Relaxed structures: Si

In pure Si, a fraction x of the Si atoms was replaced by Sn. Every composition used one cell of 8 atoms, and the atoms and the lattice relaxed.

Si (Fd-3m), relaxed in optB86b-vdW (VASP):
{"group": "Fd-3m", "origin": 2, "cell": {"a": 5.455}, "sites": [["Si", "8b", 0.125, 0.125, 0.625]]}

Si (Fd-3m), relaxed in LAK (VASP):
{"group": "Fd-3m", "origin": 2, "cell": {"a": 5.462}, "sites": [["Si", "8b", 0.125, 0.125, 0.625]]}

SnSi7 (P-43m), relaxed in r2SCAN (our DFT code):
{"group": "P-43m", "cell": {"a": 5.582}, "sites": [["Si", "3c", 0, 0.5, 0.5], ["Si", "4e", 0.2616, 0.2616, 0.7384], ["Sn", "1a", 0, 0, 0]]}

SnSi7 (P-43m), relaxed in LAK (VASP):
{"group": "P-43m", "cell": {"a": 5.617}, "sites": [["Si", "3c", 0, 0.5, 0.5], ["Si", "4e", 0.2623, 0.2623, 0.7377], ["Sn", "1a", 0, 0, 0]]}

SnSi (F-43m), relaxed in optB86b-vdW (VASP):
{"group": "F-43m", "cell": {"a": 6.051}, "sites": [["Si", "4b", 0, 0, 0.5], ["Sn", "4d", 0.25, 0.25, 0.75]]}

SnSi (F-43m), relaxed in LAK (VASP):
{"group": "F-43m", "cell": {"a": 6.102}, "sites": [["Si", "4b", 0, 0, 0.5], ["Sn", "4d", 0.25, 0.25, 0.75]]}

Sn3Si (P-4m2), relaxed in r2SCAN (our DFT code):
{"group": "P-4m2", "cell": {"a": 4.436, "c": 6.321}, "sites": [["Si", "1d", 0, 0, 0.5], ["Sn", "1b", 0.5, 0.5, 0], ["Sn", "2g", 0, 0.5, 0.2707]]}

Sn3Si (P-4m2), relaxed in LAK (VASP):
{"group": "P-4m2", "cell": {"a": 4.514, "c": 6.454}, "sites": [["Si", "1d", 0, 0, 0.5], ["Sn", "1b", 0.5, 0.5, 0], ["Sn", "2g", 0, 0.5, 0.2712]]}

Sn (Fd-3m), relaxed in LAK (VASP):
{"group": "Fd-3m", "origin": 2, "cell": {"a": 6.727}, "sites": [["Sn", "8b", 0.125, 0.125, 0.625]]}
